Triclinic Si2Sb2TeSe5 from first principles

Si2Sb2TeSe5 was modelled from SiSbTe3 (R-3) by replacing 83.3% of the Te by Se in an ordered pattern.

Structure relaxed by r2SCAN+D3(BJ) in our DFT code. Also run on that structure: the hybrid HSE06+D3(BJ) (VASP). Relaxed separately: rVV10 (our DFT code).

Computing times, on virtual CPUs of a shared AMD EPYC server
Method | k-points | One run
r2SCAN+D3(BJ) (our DFT code) | 4×4×4 | 1.8 min on 1 CPU
rVV10 (our DFT code) | 4×4×4 | 1.7 min on 1 CPU
r2SCAN (VASP) | 4×4×4 | not given
HSE06+D3(BJ) (VASP) | 2×2×2 | not given
One run is the wall time to compute the 10-atom cell from scratch, at fixed geometry with those k-points, plus any analysis of its bands, orbitals and charges, which differs between methods.

Spin-orbit coupling is left out of the properties listed below, though the crystal holds Sb and Te.

Property | Method and value
Band gap (eV) | r2SCAN+D3(BJ) gives 0.81, HSE06+D3(BJ) gives 1.07, rVV10 gives 0.33
Formation energy (eV/atom) | r2SCAN+D3(BJ) gives −0.332, rVV10 gives −0.275
Volume per atom (Å³) | r2SCAN+D3(BJ) gives 27.44, rVV10 gives 28.29
Bulk modulus (GPa) | rVV10 gives 29

In r2SCAN+D3(BJ) the gap is direct; the valence edge is mainly Se p.

At 0 K, r2SCAN+D3(BJ) finds no imaginary vibration at the zone centre, though the machine-learned potential MACE-MPA-0+D3(BJ) finds almost no stiffness against one strain. Its r2SCAN+D3(BJ) energy of mixing from SiSbTe3 and SiSbSe3 in the R-3 structure is +4 meV/atom.

data_Si2Sb2TeSe5
_symmetry_space_group_name_H-M 'P1'
_symmetry_Int_Tables_number 1
_cell_length_a 6.76
_cell_length_b 6.788
_cell_length_c 7.905
_cell_angle_alpha 64.9
_cell_angle_beta 64.95
_cell_angle_gamma 60.17
loop_
_atom_site_label
_atom_site_fract_x
_atom_site_fract_y
_atom_site_fract_z
Si1 0.4425 0.4469 0.6666
Si2 0.5666 0.5418 0.3353
Sb1 0.1629 0.1675 0.5047
Sb2 0.8288 0.8331 0.505
Se1 0.9186 0.5807 0.2408
Se2 0.0847 0.4188 0.768
Se3 0.5914 0.2566 0.2374
Se4 0.4071 0.7323 0.7698
Te1 0.2612 0.9317 0.2086
Se5 0.7361 0.0906 0.7638